Relaxed structures: Sc4SSe5

In Sc4SSe5, every Sc atom was replaced by Al, Y, Sb or La. Each began in the structure of Sc4SSe5, and the atoms and the lattice relaxed within its symmetry.

Sc4SSe5 (C2/m), relaxed in PBEsol (VASP):
{"group": "C2/m", "cell": {"a": 16.411, "b": 3.754, "c": 7.613, "beta": 103.9}, "sites": [["S", "2c", 0, 0, 0.5], ["Sc", "4i", 0.0034, 0.5, 0.7545], ["Sc", "4i", 0.1707, 0, 0.5974], ["Se", "2a", 0, 0, 0], ["Se", "4i", 0.1636, 0.5, 0.3389], ["Se", "4i", 0.1643, 0.5, 0.8331]]}

Al4SSe5 (C2/m), unstable to distortion according to a learned potential, relaxed in PBEsol (VASP):
{"group": "C2/m", "cell": {"a": 15.653, "b": 3.618, "c": 7.416, "beta": 105.01}, "sites": [["Al", "4i", 0.0041, 0.5, 0.7603], ["Al", "4i", 0.1682, 0, 0.6111], ["S", "2c", 0, 0, 0.5], ["Se", "2a", 0, 0, 0], ["Se", "4i", 0.1609, 0.5, 0.3656], ["Se", "4i", 0.1646, 0.5, 0.8389]]}

Y4SSe5 (C2/m), relaxed in PBEsol (VASP):
{"group": "C2/m", "cell": {"a": 17.553, "b": 4.012, "c": 8.017, "beta": 106.28}, "sites": [["S", "2c", 0, 0, 0.5], ["Se", "2a", 0, 0, 0], ["Se", "4i", 0.1615, 0.5, 0.3543], ["Se", "4i", 0.1647, 0.5, 0.8436], ["Y", "4i", 0.004, 0.5, 0.7561], ["Y", "4i", 0.1765, 0, 0.6161]]}

Sb4SSe5 (C2/m), unstable to distortion according to a learned potential, relaxed in PBEsol (VASP):
{"group": "C2/m", "cell": {"a": 17.654, "b": 4.018, "c": 7.9, "beta": 102.67}, "sites": [["S", "2c", 0, 0, 0.5], ["Sb", "4i", 0.0122, 0.5, 0.7582], ["Sb", "4i", 0.1723, 0, 0.5786], ["Se", "2a", 0, 0, 0], ["Se", "4i", 0.1629, 0.5, 0.8335], ["Se", "4i", 0.1719, 0.5, 0.3201]]}

La4SSe5 (Immm), relaxed in PBEsol (VASP):
{"group": "Immm", "cell": {"a": 4.316, "b": 8.003, "c": 17.54}, "sites": [["La", "4h", 0, 0.2474, 0.5], ["La", "4j", 0, 0.5, 0.2098], ["S", "2d", 0, 0.5, 0], ["Se", "2a", 0, 0, 0], ["Se", "8l", 0, 0.241, 0.3342]]}

Y4SSe5 (C2/m), held on the lattice of Sc4SSe5, relaxed in r2SCAN (VASP):
{"group": "C2/m", "cell": {"a": 16.633, "b": 3.822, "c": 7.743, "beta": 104.1}, "sites": [["S", "2c", 0, 0, 0.5], ["Se", "2a", 0, 0, 0], ["Se", "4i", 0.1605, 0.5, 0.339], ["Se", "4i", 0.1723, 0.5, 0.8594], ["Y", "4i", 0.0068, 0.5, 0.7582], ["Y", "4i", 0.1749, 0, 0.6123]]}

Y4SSe5 (C2/m), held on the lattice of Sc4SSe5, relaxed in PBEsol (VASP):
{"group": "C2/m", "cell": {"a": 16.41, "b": 3.753, "c": 7.613, "beta": 103.9}, "sites": [["S", "2c", 0, 0, 0.5], ["Se", "2a", 0, 0, 0], ["Se", "4i", 0.1604, 0.5, 0.3274], ["Se", "4i", 0.1757, 0.5, 0.8615], ["Y", "4i", 0.0083, 0.5, 0.7572], ["Y", "4i", 0.1729, 0, 0.6039]]}
